Relaxed structures: Ti3Ga

In Ti3Ga, every Ti atom was replaced by Zr, Hf or Ta. Each began in the structure of Ti3Ga, and the atoms and the lattice relaxed within its symmetry.

Ti3Ga (Pm-3n), relaxed in LDA (Quantum ESPRESSO):
{"group": "Pm-3n", "cell": {"a": 4.945}, "sites": [["Ga", "2a", 0, 0, 0], ["Ti", "6c", 0, 0.5, 0.25]]}

Ti3Ga (Pm-3n), relaxed in MS-B86bl (VASP):
{"group": "Pm-3n", "cell": {"a": 5.076}, "sites": [["Ga", "2a", 0, 0, 0], ["Ti", "6c", 0, 0.5, 0.25]]}

Zr3Ga (Pm-3n), relaxed in PBEsol (VASP):
{"group": "Pm-3n", "cell": {"a": 5.437}, "sites": [["Ga", "2a", 0, 0, 0], ["Zr", "6c", 0, 0.5, 0.25]]}

Zr3Ga (Pm-3n), relaxed in LDA (Quantum ESPRESSO):
{"group": "Pm-3n", "cell": {"a": 5.382}, "sites": [["Ga", "2a", 0, 0, 0], ["Zr", "6c", 0, 0.5, 0.25]]}

Zr3Ga (Pm-3n), relaxed in MS-B86bl (VASP):
{"group": "Pm-3n", "cell": {"a": 5.498}, "sites": [["Ga", "2a", 0, 0, 0], ["Zr", "6c", 0, 0.5, 0.25]]}

Hf3Ga (Pm-3n), relaxed in PBEsol (VASP):
{"group": "Pm-3n", "cell": {"a": 5.378}, "sites": [["Ga", "2a", 0, 0, 0], ["Hf", "6c", 0, 0.5, 0.25]]}

Hf3Ga (Pm-3n), relaxed in LDA (Quantum ESPRESSO):
{"group": "Pm-3n", "cell": {"a": 5.326}, "sites": [["Ga", "2a", 0, 0, 0], ["Hf", "6c", 0, 0.5, 0.25]]}

Hf3Ga (Pm-3n), relaxed in MS-B86bl (VASP):
{"group": "Pm-3n", "cell": {"a": 5.422}, "sites": [["Ga", "2a", 0, 0, 0], ["Hf", "6c", 0, 0.5, 0.25]]}

Ta3Ga (Pm-3n), relaxed in PBEsol (VASP):
{"group": "Pm-3n", "cell": {"a": 5.132}, "sites": [["Ga", "2a", 0, 0, 0], ["Ta", "6c", 0, 0.5, 0.25]]}

Ta3Ga (Pm-3n), relaxed in LDA (Quantum ESPRESSO):
{"group": "Pm-3n", "cell": {"a": 5.084}, "sites": [["Ga", "2a", 0, 0, 0], ["Ta", "6c", 0, 0.5, 0.25]]}

Ta3Ga (Pm-3n), relaxed in MS-B86bl (VASP):
{"group": "Pm-3n", "cell": {"a": 5.144}, "sites": [["Ga", "2a", 0, 0, 0], ["Ta", "6c", 0, 0.5, 0.25]]}

Zr3Ga (Pm-3n), held on the lattice of Ti3Ga, relaxed in r2SCAN (VASP):
{"group": "Pm-3n", "cell": {"a": 5.057}, "sites": [["Ga", "2a", 0, 0, 0], ["Zr", "6c", 0, 0.5, 0.25]]}

Zr3Ga (Pm-3n), held on the lattice of Ti3Ga, relaxed in PBEsol (VASP):
{"group": "Pm-3n", "cell": {"a": 5.001}, "sites": [["Ga", "2a", 0, 0, 0], ["Zr", "6c", 0, 0.5, 0.25]]}

Zr3Ga (Pm-3n), held on the lattice of Ti3Ga, relaxed in LDA (Quantum ESPRESSO):
{"group": "Pm-3n", "cell": {"a": 4.945}, "sites": [["Ga", "2a", 0, 0, 0], ["Zr", "6c", 0, 0.5, 0.25]]}

Zr3Ga (Pm-3n), held on the lattice of Ti3Ga, relaxed in MS-B86bl (VASP):
{"group": "Pm-3n", "cell": {"a": 5.076}, "sites": [["Ga", "2a", 0, 0, 0], ["Zr", "6c", 0, 0.5, 0.25]]}
